Crystal record: BaSrZn2O2S2 (P3m1)

This crystal was modelled from BaSrCd2O2S2 (P3m1) by replacing Cd by Zn.

We optimised the atoms and lattice with plane-wave r2SCAN in our DFT code, keeping the symmetry. We then ran the hybrid HSE06 (our DFT code) on the result. For comparison we relaxed it with PBEsol (our DFT code).

Computing times, on virtual CPUs of a shared AMD EPYC server
Method | k-points | One run
r2SCAN (our DFT code) | 7×7×2 | 38 s on 1 CPU
PBEsol (our DFT code) | 7×7×2 | 19 s on 1 CPU
r2SCAN+D3(BJ) (our DFT code) | 7×7×2 | 13 s on 1 CPU
MVS (VASP) | 7×7×2 | not given
LC-ωPBE (VASP) | 4×4×1 | not given
HSE06 (our DFT code) | 4×4×1 | 30 s on 1 CPU
HSE06+BSE (VASP) | 7×7×2 | not given
One run is the wall time to compute the 8-atom cell from scratch, at fixed geometry with those k-points, plus any analysis of its bands, orbitals and charges, which differs between methods. The time of a method with +BSE in its name includes its semilocal bands and screening, but not the run whose gap it borrows.

The formation energy's elemental references include the S8 molecule.

data_BaSrZn2O2S2
_symmetry_space_group_name_H-M 'P3m1'
_symmetry_Int_Tables_number 156
_cell_length_a 3.981
_cell_length_b 3.981
_cell_length_c 11.825
_cell_angle_alpha 90
_cell_angle_beta 90
_cell_angle_gamma 120
loop_
_atom_site_label
_atom_site_fract_x
_atom_site_fract_y
_atom_site_fract_z
O1 0 0 0.434
O2 0 0 0.9152
S1 0.3333 0.6667 0.6875
S2 0.6667 0.3333 0.2064
Sr1 0.6667 0.3333 0.4953
Zn1 0 0 0.2746
Zn2 0 0 0.7554
Ba1 0.3333 0.6667 0.9958

Ba has 3 O at 2.49 Å; Sr has 3 O at 2.41 Å; Zn has 1 O at 1.88 to 1.89 and 3 S at 2.43 to 2.44 Å.

At 0 K, r2SCAN finds no imaginary vibration at the zone centre.

Property | r2SCAN | HSE06 | PBEsol
Band gap (eV) | 3.00 | 3.73 | 2.44
Formation energy (eV/atom) | −2.025 | n/a | −1.847
Volume per atom (Å³) | 20.29 | n/a | 19.74
Mean static permittivity | 11.0 | n/a | 11.5
Bulk modulus (GPa) | n/a | n/a | 65
Harmonic-mean electron mass (m_e) | 0.272 | n/a | 0.245

In r2SCAN the gap is direct; the valence edge is mainly S p and O p. LC-ωPBE typically makes a semiconductor's gap 4.5 eV too wide. The hybrid LC-ωPBE in the program VASP disagrees on the band gap, giving 8.69 eV. Excitons were added by the Bethe-Salpeter equation (HSE06+BSE, in VASP), on r2SCAN bands moved rigidly to the gap of HSE06. The equation's k-mesh and limited bands can put its refractive index 5% off, or 10% near the absorption edge. HSE06's gap is often 1 to 3 eV too narrow in a wide-gap crystal, and about 1 eV in a thin film, which puts the excitons too low by as much, and an index up to 15% too high. In HSE06+BSE, the mean refractive index at 589 nm is 2.37.